Relaxed structures: LaNiSb

Biaxial strain was applied to LaNiSb in the (10-10) plane. Positive strain is tensile. The atoms and the rest of the lattice relaxed, so that the only stress is the imposed one.

LaNiSb (P63/mmc), relaxed in r2SCAN (VASP):
{"group": "P6_3/mmc", "cell": {"a": 4.399, "c": 8.521}, "sites": [["La", "2a", 0, 0, 0], ["Ni", "2c", "1/3", "2/3", 0.25], ["Sb", "2d", "1/3", "2/3", 0.75]]}

LaNiSb (P63/mmc), +1.2% biaxial strain in the (10-10) plane, relaxed in r2SCAN (VASP):
{"group": "Cmcm", "cell": {"a": 4.452, "b": 7.524, "c": 8.622}, "sites": [["La", "4a", 0, 0, 0], ["Ni", "4c", 0, 0.3253, 0.75], ["Sb", "4c", 0, 0.3377, 0.25]]}

LaNiSb (P63/mmc), +1.2% biaxial strain in the (10-10) plane, relaxed in PBEsol (VASP):
{"group": "Cmcm", "cell": {"a": 4.42, "b": 7.467, "c": 8.432}, "sites": [["La", "4a", 0, 0, 0], ["Ni", "4c", 0, 0.3255, 0.75], ["Sb", "4c", 0, 0.3374, 0.25]]}

LaNiSb (P63/mmc), +2.4% biaxial strain in the (10-10) plane, relaxed in r2SCAN (VASP):
{"group": "Cmcm", "cell": {"a": 4.505, "b": 7.432, "c": 8.724}, "sites": [["La", "4a", 0, 0, 0], ["Ni", "4c", 0, 0.3173, 0.75], ["Sb", "4c", 0, 0.3419, 0.25]]}

LaNiSb (P63/mmc), +2.4% biaxial strain in the (10-10) plane, relaxed in PBEsol (VASP):
{"group": "Cmcm", "cell": {"a": 4.473, "b": 7.372, "c": 8.532}, "sites": [["La", "4a", 0, 0, 0], ["Ni", "4c", 0, 0.3174, 0.75], ["Sb", "4c", 0, 0.3417, 0.25]]}

LaNiSb (P63/mmc), +3.6% biaxial strain in the (10-10) plane, relaxed in r2SCAN (VASP):
{"group": "Cmcm", "cell": {"a": 4.558, "b": 7.353, "c": 8.826}, "sites": [["La", "4a", 0, 0, 0], ["Ni", "4c", 0, 0.3098, 0.75], ["Sb", "4c", 0, 0.346, 0.25]]}

LaNiSb (P63/mmc), +3.6% biaxial strain in the (10-10) plane, relaxed in PBEsol (VASP):
{"group": "Cmcm", "cell": {"a": 4.525, "b": 7.285, "c": 8.632}, "sites": [["La", "4a", 0, 0, 0], ["Ni", "4c", 0, 0.3098, 0.75], ["Sb", "4c", 0, 0.3457, 0.25]]}

LaNiSb (P63/mmc), +3.6% biaxial strain in the (10-10) plane, other dimensions held, relaxed in r2SCAN (VASP):
{"group": "Cmcm", "cell": {"a": 4.558, "b": 7.62, "c": 8.826}, "sites": [["La", "4a", 0, 0, 0], ["Ni", "4c", 0, 0.3211, 0.75], ["Sb", "4c", 0, 0.34, 0.25]]}

LaNiSb (P63/mmc), +3.6% biaxial strain in the (10-10) plane, other dimensions held, relaxed in PBEsol (VASP):
{"group": "Cmcm", "cell": {"a": 4.525, "b": 7.565, "c": 8.632}, "sites": [["La", "4a", 0, 0, 0], ["Ni", "4c", 0, 0.3214, 0.75], ["Sb", "4c", 0, 0.3398, 0.25]]}
